Orthorhombic Zr3Ga3Al2 from first principles

Zr3Ga3Al2 was derived from Ti3Ga3Al2 (Pmmm) by replacing Ti by Zr.

Method
r2SCAN: meta-GGA DFT (our DFT code), gave the structure
HSE06: hybrid DFT (our DFT code), relaxed for itself
PBEsol: plane-wave DFT (our DFT code), relaxed for itself
PET-OMAD-S: machine-learned potential, relaxed for itself

Computing times, on virtual CPUs of a shared AMD EPYC server
Method | k-points | One run
r2SCAN (our DFT code) | 9×9×5 | 66 s on 1 CPU
PBEsol (our DFT code) | 9×9×5 | 46 s on 1 CPU
r2SCAN+SOC (our DFT code) | 9×9×5 | 88 s on 2 CPUs
mBEEF (VASP) | 9×9×5 | not given
HSE06 (our DFT code) | 7×7×4 | 51 s on 4 CPUs
PET-OMAD-S | n/a | under 1 s on 1 CPU
One run is the wall time to compute the 8-atom cell from scratch, at fixed geometry with those k-points, plus any analysis of its bands, orbitals and charges, which differs between methods.

HSE06 tends to make a metal's bands too wide and its moments too large, so a GGA is often nearer to measurement. The density of states is a broadened average over interpolated bands, and can be 20% or more from the value at the Fermi level itself.

Structure
The crystal is orthorhombic (Pmmm). Its primitive cell in fractional coordinates:
a, b, c = 4.024, 4.203, 8.578 Å; α, β, γ = 90°, 90°, 90°
Al 0 0.5 0.2403
Al 0 0.5 0.7597
Zr 0 0 0
Zr 0.5 0 0.2761
Zr 0.5 0 0.7239
Ga 0 0 0.5
Ga 0.5 0.5 0
Ga 0.5 0.5 0.5

Properties
Property | r2SCAN | HSE06 | PBEsol | PET-OMAD-S
Formation energy (eV/atom) | −0.553 | −0.577 | −0.547 | −0.540
Volume per atom (Å³) | 18.13 | 18.15 | 17.74 | 17.73
Bulk modulus (GPa) | 106 | 106 | 108 | 97
Density of states at E_F (states/eV per atom) | 0.45 | 0.39 | 0.49 | n/a
Shear modulus (GPa) | 69 | 75 | 67 | 60
Debye temperature from elasticity (K) | 419 | 438 | 413 | 392
Highest phonon at Γ (cm⁻¹) | n/a | 313 | 312 | 302

It has no band gap in r2SCAN, and the states at the Fermi level are mainly Zr d. It has none in HSE06 either.

Stability
At 0 K, PBEsol finds no imaginary vibration at the zone centre.